Relaxed structures: Sr2MgGa3Sn4

One point defect at a time was put into Sr2MgGa3Sn4: Mg-on-Sr antisite; Sr-on-Sn antisite (site 2 of 3); Sn vacancy (site 3 of 3). The perfect cell has 30 atoms. Its lattice was held, and the atoms relaxed.

Sr2MgGa3Sn4 (P-4m2), relaxed in r2SCAN:
{"group": "P-4m2", "cell": {"a": 4.979, "c": 10.813}, "sites": [["Ga", "1b", 0.5, 0.5, 0], ["Ga", "2g", 0, 0.5, 0.3803], ["Mg", "1a", 0, 0, 0], ["Sn", "1c", 0.5, 0.5, 0.5], ["Sn", "1d", 0, 0, 0.5], ["Sn", "2g", 0, 0.5, 0.1332], ["Sr", "2g", 0, 0.5, 0.7451]]}

Sr2MgGa3Sn4 (P-4m2), relaxed in PBEsol:
{"group": "P-4m2", "cell": {"a": 4.949, "c": 10.713}, "sites": [["Ga", "1b", 0.5, 0.5, 0], ["Ga", "2g", 0, 0.5, 0.3799], ["Mg", "1a", 0, 0, 0], ["Sn", "1c", 0.5, 0.5, 0.5], ["Sn", "1d", 0, 0, 0.5], ["Sn", "2g", 0, 0.5, 0.1326], ["Sr", "2g", 0, 0.5, 0.7461]]}

A neutral Mg-on-Sr antisite in Sr2MgGa3Sn4 (P-4m2), 30-atom cell, relaxed in r2SCAN:
30
Lattice="-4.9787 -4.9787 0 0 0 -10.8132 9.9574 -4.9787 0" pbc="T T T"
Mg 4.976 -9.865 -10.722
Ga 7.343 -7.491 -10.684
Ga 2.615 -7.445 -10.684
Mg 4.981 -5.071 -10.722
Sn -2.469 -5.062 -9.371
Sn 2.469 -4.895 -9.371
Sn 7.468 -4.979 -9.345
Sr 0.032 -7.461 -8.058
Sr -0.033 -2.497 -8.058
Mg 4.979 -7.468 -8.05
Ga -2.468 -5.089 -6.713
Ga 7.468 -4.979 -6.731
Ga 2.468 -4.869 -6.713
Sn 7.351 -7.516 -5.55
Sn 2.607 -7.42 -5.55
Sn 4.97 -9.933 -5.485
Sn 4.987 -5.003 -5.485
Sn 0 -4.979 -5.373
Sn 2.489 -2.489 -5.296
Ga 0.127 -7.496 -4.113
Ga 4.979 -7.468 -4.108
Ga -0.127 -2.462 -4.113
Sr 7.468 -4.979 -2.799
Sr -2.538 -4.968 -2.749
Sr 2.538 -4.989 -2.749
Sn 4.979 -7.468 -1.466
Sn 5.065 -2.535 -1.42
Sn -0.086 -2.443 -1.42
Ga 2.489 -2.489 -0.079
Mg 0 -4.979 -0.035

A neutral Mg-on-Sr antisite in Sr2MgGa3Sn4 (P-4m2), 30-atom cell, relaxed in PBEsol:
30
Lattice="-4.9489 -4.9489 0 0 0 -10.7134 9.8978 -4.9489 0" pbc="T T T"
Mg 4.949 -9.809 -10.623
Ga 2.569 -7.409 -10.603
Ga 7.329 -7.437 -10.603
Mg 4.949 -5.038 -10.623
Sn -2.45 -5.017 -9.291
Sn 2.45 -4.881 -9.291
Sn 7.423 -4.949 -9.264
Sr 0.012 -7.41 -7.997
Mg 4.949 -7.423 -7.987
Sr -0.012 -2.487 -7.997
Ga -2.44 -5.054 -6.654
Ga 7.423 -4.949 -6.666
Ga 2.44 -4.844 -6.654
Sn 7.335 -7.467 -5.492
Sn 2.563 -7.38 -5.492
Sn 4.951 -9.872 -5.439
Sn 4.947 -4.975 -5.439
Sn 0 -4.949 -5.306
Sn 2.474 -2.474 -5.235
Ga 0.119 -7.464 -4.064
Ga 4.949 -7.423 -4.073
Ga -0.119 -2.434 -4.064
Sr 7.423 -4.949 -2.764
Sr 2.526 -4.973 -2.709
Sr -2.526 -4.924 -2.709
Sn 4.949 -7.423 -1.451
Sn 5.028 -2.531 -1.399
Sn -0.079 -2.418 -1.399
Ga 2.474 -2.474 -0.077
Mg 0 -4.949 -0.047

A neutral Sr-on-Sn antisite (site 2 of 3) in Sr2MgGa3Sn4 (P-4m2), 30-atom cell, relaxed in r2SCAN:
{"group": "C222", "cell": {"a": 7.041, "b": 21.123, "c": 10.813}, "sites": [["Ga", "2b", 0, 0.5, 0], ["Ga", "4g", 0, 0.1714, 0], ["Ga", "4k", 0.25, 0.25, 0.3909], ["Ga", "8l", 0.2156, 0.4122, 0.6271], ["Mg", "2a", 0, 0, 0], ["Mg", "4g", 0, 0.3276, 0], ["Sn", "2c", 0, 0.5, 0.5], ["Sn", "4h", 0, 0.1528, 0.5], ["Sn", "4h", 0, 0.3286, 0.5], ["Sn", "4k", 0.25, 0.25, 0.1411], ["Sn", "8l", 0.2474, 0.0846, 0.8728], ["Sr", "2d", 0, 0, 0.5], ["Sr", "4k", 0.25, 0.25, 0.7366], ["Sr", "8l", 0.2352, 0.4094, 0.2349]]}

A neutral Sr-on-Sn antisite (site 2 of 3) in Sr2MgGa3Sn4 (P-4m2), 30-atom cell, relaxed in PBEsol:
{"group": "C222", "cell": {"a": 6.999, "b": 20.996, "c": 10.713}, "sites": [["Ga", "2b", 0, 0.5, 0], ["Ga", "4g", 0, 0.1724, 0], ["Ga", "4k", 0.25, 0.25, 0.3925], ["Ga", "8l", 0.2196, 0.4129, 0.6298], ["Mg", "2a", 0, 0, 0], ["Mg", "4g", 0, 0.3267, 0], ["Sn", "2c", 0, 0.5, 0.5], ["Sn", "4h", 0, 0.1547, 0.5], ["Sn", "4h", 0, 0.3306, 0.5], ["Sn", "4k", 0.25, 0.25, 0.1432], ["Sn", "8l", 0.2466, 0.0853, 0.8751], ["Sr", "2d", 0, 0, 0.5], ["Sr", "4k", 0.25, 0.25, 0.737], ["Sr", "8l", 0.2348, 0.4103, 0.2345]]}
